Relaxed structures: Cu2ZnGeS2Se2

The amount of I in Cu2ZnGeS2Se2 was varied, by putting it in place of one S atom (site 1 of 2) in cells of 32 and 16 atoms. In each cell the atoms and the lattice relaxed.

Cu2ZnGeS2Se2 (Pmn21), relaxed in r2SCAN (VASP):
{"group": "Pmn2_1", "cell": {"a": 7.676, "b": 6.644, "c": 6.307}, "sites": [["Cu", "4b", 0.2485, 0.8109, 0.9989], ["Ge", "2a", 0, 0.3385, 0.0106], ["S", "2a", 0, 0.322, 0.3704], ["S", "2a", 0, 0.6568, 0.8868], ["Se", "4b", 0.2481, 0.1621, 0.88], ["Zn", "2a", 0, 0.6443, 0.5146]]}

Cu2ZnGeS2Se2 (Pmn21), relaxed in PBEsol (Quantum ESPRESSO):
{"group": "Pmn2_1", "cell": {"a": 7.633, "b": 6.58, "c": 6.261}, "sites": [["Cu", "4b", 0.2489, 0.81, 0.9989], ["Ge", "2a", 0, 0.3387, 0.0104], ["S", "2a", 0, 0.321, 0.374], ["S", "2a", 0, 0.6614, 0.8868], ["Se", "4b", 0.2494, 0.1594, 0.8782], ["Zn", "2a", 0, 0.6458, 0.5149]]}

Cu2ZnGeS2Se2 (Pmn21), relaxed in WC (SIESTA):
{"group": "Pmn2_1", "cell": {"a": 7.688, "b": 6.614, "c": 6.289}, "sites": [["Cu", "4b", 0.2487, 0.8052, 0.9984], ["Ge", "2a", 0, 0.339, 0.0103], ["S", "2a", 0, 0.321, 0.3765], ["S", "2a", 0, 0.6633, 0.8846], ["Se", "4b", 0.2485, 0.8425, 0.3789], ["Zn", "2a", 0, 0.645, 0.5143]]}

I substituting for S (site 1 of 2) in Cu2ZnGeS2Se2 (Pmn21), 12.5% I, relaxed in r2SCAN (VASP):
32
Lattice="0 6.727 6.3738 0 -6.7696 6.4186 7.7392 0.0213 -6.3962" pbc="T T T"
Cu 5.802 1.287 -3.208
S 3.876 -2.241 -0.832
Se 5.756 1.006 -0.81
Cu 5.796 -1.304 -0.056
Cu 2.247 -1.055 0.139
Zn 3.946 2.376 0.108
S 0 2.169 2.333
Se 5.709 -1.064 2.357
S 3.875 -4.445 2.492
Se 1.945 -1.132 2.494
S 3.864 2.303 2.469
Se 5.794 5.617 2.472
Cu 1.938 1.265 3.188
Cu 5.749 1.254 3.235
Zn 0 -2.486 3.323
Ge 3.879 -2.322 3.277
Ge 3.861 4.426 3.255
I 0 4.668 5.514
S 3.863 -2.262 5.564
Se 1.983 0.985 5.586
Se 5.754 1.141 5.647
Se 1.985 -5.607 5.67
S 0 -2.361 5.697
Cu 1.943 -1.325 6.341
Ge 0 -4.508 6.459
Cu 5.492 -1.077 6.536
Zn 3.793 2.355 6.504
Ge 0 2.057 6.589
Se 2.03 -1.085 8.753
S 0 2.047 8.963
Zn 0 -2.344 9.262
Cu 1.991 1.233 9.632

I substituting for S (site 1 of 2) in Cu2ZnGeS2Se2 (Pmn21), 12.5% I, relaxed in PBEsol (Quantum ESPRESSO):
32
Lattice="0 6.6645 6.3338 0 -6.6884 6.3591 7.6973 0.012 -6.3465" pbc="T T T"
Cu 5.767 1.279 -3.197
S 3.863 -2.204 -0.797
Se 5.7 0.991 -0.823
Cu 5.773 -1.285 -0.055
Cu 2.209 -1.067 0.133
Zn 3.911 2.354 0.123
Se 5.7 -1.028 2.331
S 0 2.129 2.339
S 3.85 -4.421 2.471
Se 1.924 -1.085 2.467
S 3.848 2.255 2.458
Se 5.774 5.591 2.455
Cu 1.93 1.267 3.149
Cu 5.726 1.248 3.202
Ge 3.838 4.39 3.24
Zn 0 -2.423 3.297
Ge 3.859 -2.286 3.253
S 3.835 -2.216 5.55
Se 1.998 0.98 5.523
I 0 4.584 5.505
Se 1.989 -5.562 5.599
S 0 -2.294 5.648
Se 5.708 1.115 5.586
Cu 1.925 -1.297 6.292
Ge 0 -4.457 6.392
Cu 5.488 -1.079 6.48
Ge 0 2.002 6.536
Zn 3.786 2.342 6.469
Se 1.997 -1.04 8.677
S 0 2.057 8.904
Zn 0 -2.317 9.193
Cu 1.972 1.236 9.549

I substituting for S (site 1 of 2) in Cu2ZnGeS2Se2 (Pmn21), 12.5% I, relaxed in WC (SIESTA):
32
Lattice="0 6.6985 6.3537 0 -6.7357 6.393 7.7474 0.0186 -6.3734" pbc="T T T"
Cu 5.81 1.316 -3.215
S 3.884 -2.231 -0.783
Se 5.727 0.983 -0.826
Cu 5.809 -1.324 -0.07
Cu 2.253 -1.068 0.15
Zn 3.944 2.367 0.123
Se 5.744 -1.027 2.331
S 0 2.148 2.37
S 3.88 -4.47 2.473
Se 1.909 -1.092 2.497
S 3.867 2.247 2.454
Se 5.838 5.625 2.477
Cu 1.938 1.297 3.158
Cu 5.753 1.27 3.2
Ge 3.865 4.408 3.248
Zn 0 -2.475 3.318
Ge 3.883 -2.309 3.267
Se 2.02 0.964 5.547
I 0 4.658 5.51
Se 2.019 -5.602 5.624
S 3.863 -2.249 5.59
Se 5.728 1.115 5.605
S 0 -2.305 5.665
Cu 1.938 -1.343 6.304
Ge 0 -4.488 6.43
Cu 5.494 -1.087 6.523
Zn 3.803 2.348 6.496
Ge 0 2.037 6.556
Se 2.003 -1.045 8.704
S 0 2.039 8.958
Zn 0 -2.336 9.234
Cu 1.994 1.251 9.573

I substituting for S (site 1 of 2) in Cu2ZnGeS2Se2 (Pmn21), 25% I, relaxed in r2SCAN (VASP):
16
Lattice="0 0.0428 -6.4653 0 -6.8622 0.045 -7.8254 0 0" pbc="T T T"
Ge 0 -4.768 -6.297
Zn -3.913 -4.402 -6.291
Cu -5.469 -1.042 -6.347
Cu -2.356 -1.042 -6.347
Se -5.798 -1.085 -4
Se -2.028 -1.085 -4
S 0 -4.717 -3.903
S -3.913 -4.487 -3.93
Zn 0 -2.439 -3.527
Cu -5.832 -5.537 -3.161
Cu -1.994 -5.537 -3.161
Ge -3.913 -2.352 -3.15
S -3.913 -2.349 -0.856
Se -5.721 -5.77 -0.764
Se -2.105 -5.77 -0.764
I 0 -2.135 -0.811

I substituting for S (site 1 of 2) in Cu2ZnGeS2Se2 (Pmn21), 25% I, relaxed in PBEsol (Quantum ESPRESSO):
16
Lattice="0 0.0239 -6.406 0 -6.77 0.0251 -7.7901 0 0" pbc="T T T"
Ge 0 -4.792 -6.266
Cu -5.512 -1.067 -6.299
Cu -2.278 -1.067 -6.299
Zn -3.895 -4.34 -6.214
Se -5.801 -1.04 -3.964
Se -1.989 -1.04 -3.964
S 0 -4.652 -3.889
S -3.895 -4.474 -3.891
Zn 0 -2.39 -3.502
Cu -5.813 -5.464 -3.175
Cu -1.977 -5.464 -3.175
Ge -3.895 -2.311 -3.121
Se -5.667 -5.693 -0.797
Se -2.123 -5.693 -0.797
S -3.895 -2.289 -0.807
I 0 -2.171 -0.777

I substituting for S (site 1 of 2) in Cu2ZnGeS2Se2 (Pmn21), 25% I, relaxed in WC (SIESTA):
16
Lattice="0 0.04 -6.4452 0 -6.8227 0.0422 -7.8156 0 0" pbc="T T T"
Ge 0 -4.79 -6.287
Cu -5.487 -1.067 -6.33
Cu -2.329 -1.067 -6.33
Zn -3.908 -4.378 -6.243
Se -5.839 -1.026 -3.985
Se -1.977 -1.026 -3.985
S 0 -4.67 -3.865
S -3.908 -4.51 -3.924
Zn 0 -2.409 -3.492
Cu -5.825 -5.475 -3.195
Cu -1.991 -5.475 -3.195
Ge -3.908 -2.321 -3.14
Se -5.676 -5.757 -0.801
Se -2.14 -5.757 -0.801
S -3.908 -2.346 -0.804
I 0 -2.149 -0.774
